Relaxed structures from a DFT study of P on O's site in Ga2O3 (C2/m); threefold (two tetrahedral Ga neighbors) O site, P relaxed off the site

They can include metastable forms, forms that only their symmetry keeps from distorting, and reference structures, such as a clean host or a free molecule. Many lattices were held, and may come from another functional.

A supercell with the defect (36 Ga, 53 O and 1 P atoms, charge +1), relaxed in r2SCAN:
90
Lattice="0 9.1397 0 7.5287 4.5699 -5.651 -10.8849 0 -5.6579" pbc="T T T"
O -3.623 6.095 -9.924
O -3.619 9.139 -9.939
O -3.623 12.182 -9.924
Ga -2.641 4.569 -9.622
Ga -2.633 7.62 -9.635
Ga -2.632 10.657 -9.635
O -5.91 4.57 -9.128
O 0.113 6.117 -9.109
O -5.88 7.644 -9.078
O 0.147 9.141 -9.115
O -5.879 10.635 -9.078
O 0.111 12.165 -9.111
O -2.224 4.568 -7.833
O -2.205 7.62 -7.846
O -2.205 10.656 -7.846
Ga -5.482 4.569 -7.341
Ga 0.539 6.233 -7.337
Ga -5.461 7.632 -7.303
Ga 0.65 9.142 -7.341
Ga -5.46 10.646 -7.303
Ga 0.54 12.051 -7.34
O 1.682 7.666 -7.079
O 1.681 10.618 -7.078
O -4.499 3.046 -7.021
O -4.499 6.093 -7.021
Ga 3.918 4.572 -6.868
O -4.475 9.139 -6.924
Ga -8.669 1.52 -6.706
Ga -2.618 3.032 -6.703
Ga -8.68 4.568 -6.694
Ga -2.618 6.105 -6.702
Ga -8.669 7.618 -6.706
Ga 3.61 7.638 -6.685
Ga -2.559 9.138 -6.68
Ga 3.609 10.643 -6.686
P 1.715 4.572 -6.464
O -6.8 1.509 -5.997
O -0.771 3.008 -5.986
O -6.801 4.569 -6.018
O 5.587 4.57 -6.013
O -0.773 6.13 -5.985
O -6.8 7.63 -5.998
O 5.54 7.645 -6.002
O -0.67 9.139 -6.004
O 5.54 10.634 -6.003
O -8.857 3.049 -5.33
O -2.813 4.57 -5.281
O -8.858 6.09 -5.331
O 3.54 6.241 -5.252
O -2.754 7.636 -5.273
O -8.863 9.14 -5.312
O 3.445 9.14 -5.299
O -2.754 10.643 -5.274
O 3.541 12.037 -5.252
O 1.343 4.566 -4.775
Ga -6.99 3.053 -4.623
Ga -0.992 4.57 -4.641
Ga -6.99 6.088 -4.624
Ga 5.372 6.128 -4.577
Ga -0.842 7.618 -4.6
Ga -7.004 9.141 -4.588
Ga 5.353 9.14 -4.609
Ga -0.841 10.661 -4.601
Ga 5.373 12.151 -4.577
O -5.099 3.036 -4.259
O -5.1 6.103 -4.26
O 1.096 7.606 -4.31
O 1.096 10.668 -4.31
Ga -4.082 1.533 -3.983
Ga 2.213 2.948 -3.993
Ga -4.133 4.57 -3.952
Ga 2.212 6.186 -3.991
Ga -4.083 7.607 -3.982
O -5.127 9.141 -4.042
Ga 2.088 9.137 -4.014
O -1.076 3.082 -3.462
O -1.077 6.058 -3.461
O -1.153 9.14 -3.434
O -3.445 1.597 -2.252
O -3.448 7.545 -2.251
O 2.576 3.063 -2.227
O -3.548 4.57 -2.214
O 2.577 6.073 -2.227
O 2.552 9.138 -2.228
Ga -0.685 3.057 -1.664
Ga -0.684 6.081 -1.663
Ga -0.597 9.14 -1.681
O 0.342 4.569 -1.466
O 0.329 1.545 -1.398
O 0.329 7.594 -1.399

A supercell with the defect (64 Ga, 95 O and 1 P atoms, charge +1), relaxed in r2SCAN:
160
Lattice="0 -12.1863 0 10.8849 0 5.6579 -2.7817 -6.0931 11.3065" pbc="T T T"
O -0.26 -10.658 1.383
O -0.265 -7.609 1.379
O -0.264 -4.577 1.379
O -0.26 -1.528 1.383
Ga 0.727 -12.186 1.679
Ga 0.73 -9.128 1.665
Ga 0.736 -6.093 1.671
Ga 0.73 -3.058 1.664
O 3.53 -10.636 2.197
O 3.554 -7.603 2.194
O 3.554 -4.583 2.194
O 3.53 -1.549 2.198
O 1.148 -12.186 3.468
O 1.176 -9.136 3.452
O 1.19 -6.093 3.455
O 1.176 -3.05 3.451
Ga 3.922 -10.507 3.975
Ga 4.027 -7.57 3.972
Ga 4.027 -4.616 3.972
Ga 3.922 -1.68 3.976
O 5.045 -9.061 4.238
O 5.046 -3.125 4.238
O 5.059 -6.093 4.275
Ga 7.281 -12.185 4.428
Ga 0.753 -13.726 4.601
Ga 0.752 -10.646 4.601
Ga 6.972 -9.107 4.62
Ga 0.814 -7.611 4.615
Ga 6.973 -6.093 4.616
Ga 0.814 -4.575 4.615
Ga 6.972 -3.079 4.62
P 5.082 -12.186 4.848
O 2.604 -13.747 5.322
O 8.947 -12.186 5.289
O 2.603 -10.625 5.322
O 8.895 -9.105 5.306
O 2.703 -7.614 5.3
O 8.869 -6.093 5.305
O 2.703 -4.572 5.299
O 8.895 -3.081 5.306
O 0.563 -12.186 6.014
O 0.622 -9.123 6.027
O 6.803 -7.592 6.013
O 0.651 -6.093 6.021
O 6.803 -4.594 6.013
O 0.622 -3.063 6.027
O 6.897 -10.504 6.059
O 6.897 -1.682 6.059
O 4.708 -12.186 6.537
Ga 2.379 -12.187 6.661
Ga 8.733 -10.623 6.726
Ga 2.524 -9.132 6.704
Ga 8.708 -7.605 6.704
Ga 2.532 -6.094 6.702
Ga 8.708 -4.582 6.704
Ga 2.524 -3.055 6.704
Ga 8.733 -1.563 6.725
O -1.711 -13.726 7.027
O -1.711 -10.648 7.027
O 4.459 -9.141 7.004
O -1.703 -7.606 7.045
O 4.44 -6.093 7.032
O -1.703 -4.581 7.045
O 4.46 -3.044 7.004
Ga -0.711 -15.244 7.331
Ga 5.573 -13.81 7.319
Ga -0.763 -12.187 7.336
Ga 5.573 -10.562 7.319
Ga -0.711 -9.129 7.331
Ga 5.45 -7.603 7.301
Ga -0.687 -6.093 7.323
Ga 5.451 -4.582 7.301
O 2.281 -13.674 7.849
O 8.331 -12.186 7.836
O 2.282 -10.699 7.849
O 8.355 -9.11 7.884
O 2.195 -7.619 7.868
O 8.339 -6.093 7.869
O 2.195 -4.568 7.868
O 8.356 -3.076 7.884
O -0.176 -15.225 9.09
O 5.893 -13.687 9.091
O -0.19 -12.186 9.08
O 5.893 -10.685 9.091
O -0.176 -9.147 9.09
O 5.905 -7.62 9.085
O -0.204 -6.093 9.101
O 5.905 -4.566 9.085
Ga 2.67 -13.707 9.647
Ga 8.764 -12.186 9.625
Ga 2.67 -10.665 9.647
Ga 2.661 -7.614 9.643
Ga 8.795 -6.093 9.646
Ga 2.66 -4.572 9.643
Ga 8.789 -9.117 9.66
Ga 8.789 -3.069 9.66
O 3.654 -15.234 9.924
O 9.754 -13.711 9.93
O 3.675 -12.186 9.884
O 9.753 -10.661 9.93
O 3.654 -9.139 9.925
O 9.793 -7.607 9.959
O 3.644 -6.093 9.985
O 9.793 -4.579 9.959
Ga -0.567 -13.704 10.248
Ga -0.567 -10.668 10.248
Ga 5.569 -6.093 10.245
Ga -0.543 -16.746 10.258
Ga 5.556 -15.241 10.262
Ga 5.556 -12.186 10.294
Ga 5.556 -9.131 10.263
Ga -0.543 -7.626 10.258
O 7.434 -15.238 10.946
O 1.331 -13.704 10.941
O 7.439 -12.186 10.945
O 1.331 -10.668 10.941
O 7.434 -9.135 10.946
O 7.445 -6.093 10.95
O 1.338 -16.763 10.967
O 1.338 -7.609 10.968
O -0.727 -15.222 11.647
O -0.731 -12.186 11.642
O -0.727 -9.15 11.647
O 5.384 -13.713 11.659
O 5.384 -10.659 11.659
O 5.385 -7.607 11.655
O -0.731 -6.093 11.663
O 5.385 -4.579 11.655
Ga 1.151 -15.215 12.339
Ga 1.152 -12.186 12.337
Ga 1.152 -9.156 12.34
Ga 7.271 -13.716 12.358
Ga 7.271 -10.658 12.358
Ga 7.276 -7.613 12.359
Ga 1.136 -6.093 12.369
Ga 7.277 -4.575 12.359
O 3.056 -15.225 12.683
O 3.065 -12.185 12.671
O 3.057 -9.146 12.684
O 3.031 -6.092 12.872
Ga 4.06 -16.736 12.961
Ga 4.058 -13.705 12.989
Ga 4.058 -10.665 12.989
Ga 4.06 -7.634 12.962
O 6.931 -15.236 13.51
O 6.926 -12.187 13.51
O 6.93 -9.137 13.51
O 6.922 -6.093 13.531
O 4.639 -16.681 14.711
O 4.639 -7.691 14.711
O 4.558 -13.697 14.753
O 4.558 -10.675 14.753
Ga 7.414 -15.222 15.284
Ga 7.405 -12.186 15.29
Ga 7.414 -9.151 15.284
Ga 7.52 -6.093 15.273
O 8.44 -16.731 15.577
O 8.42 -13.702 15.555
O 8.42 -10.671 15.556
O 8.44 -7.642 15.577

A supercell with the defect (36 Ga, 53 O and 1 P atoms, charge +1), relaxed in HSE06:
90
Lattice="0 9.1259 0 7.529 4.563 -5.6313 -10.8985 0 -5.6559" pbc="T T T"
O -3.623 6.087 -9.918
O -3.615 9.125 -9.932
O -3.622 12.164 -9.918
Ga -2.65 4.563 -9.614
Ga -2.641 7.609 -9.628
Ga -2.641 10.642 -9.628
O -5.889 4.563 -9.114
O 0.144 6.105 -9.084
O -5.859 7.634 -9.064
O 0.174 9.127 -9.095
O -5.858 10.618 -9.063
O 0.143 12.148 -9.086
O -2.24 4.562 -7.83
O -2.219 7.61 -7.844
O -2.219 10.641 -7.844
Ga -5.471 4.563 -7.331
Ga 0.556 6.221 -7.316
Ga -5.45 7.622 -7.292
Ga 0.666 9.128 -7.325
Ga -5.45 10.63 -7.292
Ga 0.556 12.034 -7.318
O 1.685 7.654 -7.059
O 1.684 10.602 -7.058
O -4.495 3.042 -7.012
O -4.496 6.085 -7.012
Ga 3.939 4.563 -6.87
O -4.471 9.126 -6.92
Ga -8.668 1.518 -6.706
Ga -2.613 3.027 -6.703
Ga -8.677 4.563 -6.696
Ga -2.613 6.098 -6.702
Ga -8.668 7.608 -6.706
Ga 3.619 7.625 -6.673
Ga -2.554 9.125 -6.679
Ga 3.618 10.628 -6.674
P 1.739 4.565 -6.434
O -6.799 1.507 -6.004
O -0.767 3.008 -5.986
O -6.801 4.563 -6.027
O 5.595 4.563 -6.016
O -0.768 6.117 -5.985
O -6.799 7.619 -6.005
O 5.553 7.636 -6
O -0.666 9.126 -6.007
O 5.553 10.617 -6.001
O -8.852 3.044 -5.321
O -2.809 4.563 -5.266
O -8.852 6.082 -5.322
O -2.744 7.624 -5.263
O -8.858 9.126 -5.302
O 3.458 9.126 -5.28
O -2.744 10.629 -5.265
O 3.555 6.243 -5.23
O 3.556 12.008 -5.23
O 1.374 4.561 -4.762
Ga -6.986 3.048 -4.621
Ga -1.002 4.563 -4.63
Ga -6.986 6.079 -4.621
Ga 5.385 6.122 -4.563
Ga -0.832 7.606 -4.595
Ga -7 9.127 -4.585
Ga 5.368 9.126 -4.597
Ga -0.832 10.646 -4.595
Ga 5.385 12.13 -4.563
O -5.093 3.032 -4.266
O -5.094 6.094 -4.266
O 1.109 7.597 -4.305
O 1.109 10.653 -4.305
O -5.113 9.127 -4.068
Ga -4.083 1.533 -3.993
Ga 2.223 2.939 -3.988
Ga -4.139 4.563 -3.955
Ga 2.223 6.186 -3.988
Ga -4.084 7.595 -3.993
Ga 2.093 9.125 -4.013
O -1.049 3.079 -3.456
O -1.048 6.047 -3.456
O -1.124 9.126 -3.431
O -3.46 1.593 -2.265
O -3.463 7.535 -2.264
O 2.571 3.059 -2.229
O -3.565 4.563 -2.221
O 2.572 6.067 -2.229
O 2.547 9.126 -2.229
Ga -0.662 3.054 -1.661
Ga -0.661 6.072 -1.661
Ga -0.574 9.126 -1.681
O 0.355 4.563 -1.454
O 0.342 1.543 -1.395
O 0.342 7.584 -1.395

A supercell with the defect (36 Ga, 53 O and 1 P atoms, charge +1), relaxed in PBEsol:
90
Lattice="0 9.148 0 7.5225 4.574 -5.6366 -10.8866 0 -5.6577" pbc="T T T"
O -3.616 6.102 -9.916
O -3.612 9.147 -9.931
O -3.616 12.193 -9.917
Ga -2.638 4.573 -9.614
Ga -2.628 7.627 -9.627
Ga -2.629 10.667 -9.628
O -5.909 4.575 -9.124
O 0.108 6.124 -9.1
O -5.882 7.652 -9.073
O 0.145 9.15 -9.105
O -5.88 10.646 -9.072
O 0.106 12.176 -9.102
O -2.208 4.573 -7.829
O -2.189 7.627 -7.842
O -2.19 10.666 -7.843
Ga -5.47 4.574 -7.341
Ga 0.551 6.236 -7.333
Ga -5.447 7.64 -7.301
Ga 0.661 9.151 -7.335
Ga -5.446 10.656 -7.301
Ga 0.554 12.066 -7.336
O 1.689 7.672 -7.076
O 1.689 10.629 -7.075
O -4.49 3.051 -7.02
O -4.49 6.099 -7.021
Ga 3.941 4.573 -6.87
O -4.468 9.148 -6.914
Ga -8.656 1.522 -6.711
Ga -2.607 3.036 -6.703
Ga -8.669 4.573 -6.7
Ga -2.608 6.11 -6.702
Ga -8.656 7.625 -6.711
Ga 3.616 7.643 -6.681
Ga -2.549 9.147 -6.682
Ga 3.616 10.654 -6.682
P 1.739 4.577 -6.462
O -6.787 1.51 -5.997
O -0.759 3.01 -5.984
O -6.789 4.574 -6.02
O 5.601 4.574 -6.004
O -0.761 6.136 -5.982
O -6.787 7.637 -5.997
O 5.548 7.651 -5.992
O -0.66 9.147 -5.999
O 5.548 10.645 -5.993
O -8.846 3.053 -5.335
O -2.8 4.575 -5.28
O -8.847 6.095 -5.336
O 3.546 6.243 -5.251
O -2.746 7.645 -5.274
O -8.853 9.149 -5.317
O 3.453 9.148 -5.294
O -2.746 10.654 -5.275
O 3.547 12.053 -5.251
O 1.349 4.571 -4.768
Ga -6.978 3.057 -4.623
Ga -0.976 4.575 -4.636
Ga -6.979 6.093 -4.624
Ga 5.38 6.135 -4.568
Ga -0.833 7.625 -4.595
Ga -6.996 9.15 -4.587
Ga 5.36 9.149 -4.598
Ga -0.831 10.671 -4.597
Ga 5.381 12.163 -4.567
O -5.086 3.04 -4.261
O -5.087 6.108 -4.262
O 1.107 7.615 -4.307
O 1.107 10.678 -4.307
Ga -4.073 1.535 -3.985
Ga 2.221 2.951 -3.99
Ga -4.122 4.575 -3.954
Ga 2.221 6.195 -3.989
Ga -4.075 7.614 -3.984
O -5.119 9.15 -4.022
Ga 2.096 9.146 -4.011
O -1.069 3.085 -3.461
O -1.069 6.065 -3.461
O -1.149 9.149 -3.434
O -3.418 1.601 -2.261
O -3.422 7.547 -2.261
O 2.597 3.067 -2.228
O -3.529 4.574 -2.219
O 2.598 6.079 -2.228
O 2.57 9.147 -2.227
Ga -0.67 3.061 -1.666
Ga -0.669 6.087 -1.666
Ga -0.575 9.149 -1.687
O 0.355 4.574 -1.476
O 0.343 1.549 -1.402
O 0.343 7.6 -1.403
